Relaxed structures: MoW2S3Se3

In a sheet of MoW2S3Se3, every Mo atom was replaced by Nb, Sn or Re. Each began in the structure of MoW2S3Se3, and the atoms and the in-plane lattice relaxed within its symmetry.

A sheet of NbW2S3Se3, relaxed in PBEsol (GPAW):
9
Lattice="4.909 2.8342 0 -4.909 2.8342 0 0 0 16.2484" pbc="T T F"
Se -3.248 3.765 6.517
Se 0 3.807 6.517
Se 3.248 3.765 6.517
W -3.273 1.889 8.216
Nb 0 1.889 8.225
W 3.273 1.889 8.216
S -3.233 3.756 9.724
S 0 3.824 9.724
S 3.233 3.756 9.724

A sheet of SnW2S3Se3, relaxed in PBEsol (GPAW):
9
Lattice="5.1505 2.9736 0 -5.1505 2.9736 0 0 0 16.2528" pbc="T T F"
Se -3.24 3.853 6.52
Se 3.24 3.853 6.52
Se 0 4.188 6.52
W -3.434 1.982 8.225
Sn 0 1.982 8.214
W 3.434 1.982 8.225
S -3.239 3.852 9.725
S 3.239 3.852 9.725
S 0 4.19 9.725

A sheet of ReW2S3Se3, relaxed in PBEsol (GPAW):
9
Lattice="4.7583 2.7472 0 -4.7583 2.7472 0 0 0 16.2265" pbc="T T F"
Se -1.575 0.922 6.464
Se 1.575 0.922 6.464
Se 0 3.65 6.464
W -3.172 1.831 8.213
Re 0 1.831 8.213
W 3.172 1.831 8.213
S -1.571 0.925 9.75
S 1.571 0.925 9.75
S 0 3.645 9.75
